Relaxed structures: Zn2SSe

One point defect at a time was put into strained Zn2SSe: Se-on-S antisite; Zn vacancy. The perfect cell has 32 atoms. Its lattice was held, and the atoms relaxed.

A neutral Se-on-S antisite in Zn2SSe (P-4m2), under -0.8% of biaxial strain in the (001) plane, 32-atom cell, relaxed in PBEsol (VASP):
{"group": "I-42m", "cell": {"a": 10.908, "c": 11.1}, "sites": [["S", "2b", 0, 0, 0.5], ["S", "4c", 0, 0.5, 0], ["S", "8i", 0.2483, 0.2483, 0.4998], ["Se", "2a", 0, 0, 0], ["Se", "16j", 0.0003, 0.2514, 0.7489], ["Zn", "8i", 0.1241, 0.1241, 0.6186], ["Zn", "8i", 0.13, 0.13, 0.1227], ["Zn", "16j", 0.1245, 0.3751, 0.8824]]}

A neutral Zn vacancy in Zn2SSe (P-4m2), under -0.8% of biaxial strain in the (001) plane, 32-atom cell, spin-polarized, relaxed in PBEsol (VASP):
{"group": "Fmm2", "cell": {"a": 15.427, "b": 15.427, "c": 11.1}, "sites": [["S", "8d", 0.122, 0, 0.3709], ["S", "8d", 0.1247, 0, 0.8738], ["S", "16e", 0.1244, 0.2495, 0.3758], ["Se", "8c", 0, 0.1114, 0.1319], ["Se", "8c", 0, 0.1281, 0.6242], ["Se", "16e", 0.2492, 0.1246, 0.1247], ["Zn", "4a", 0, 0, 0.7546], ["Zn", "8b", 0.25, 0.25, 0.2574], ["Zn", "8c", 0, 0.2428, 0.2543], ["Zn", "8d", 0.2469, 0, 0.2611], ["Zn", "16e", 0.1208, 0.1247, 0.9952], ["Zn", "16e", 0.1258, 0.1208, 0.4898]]}
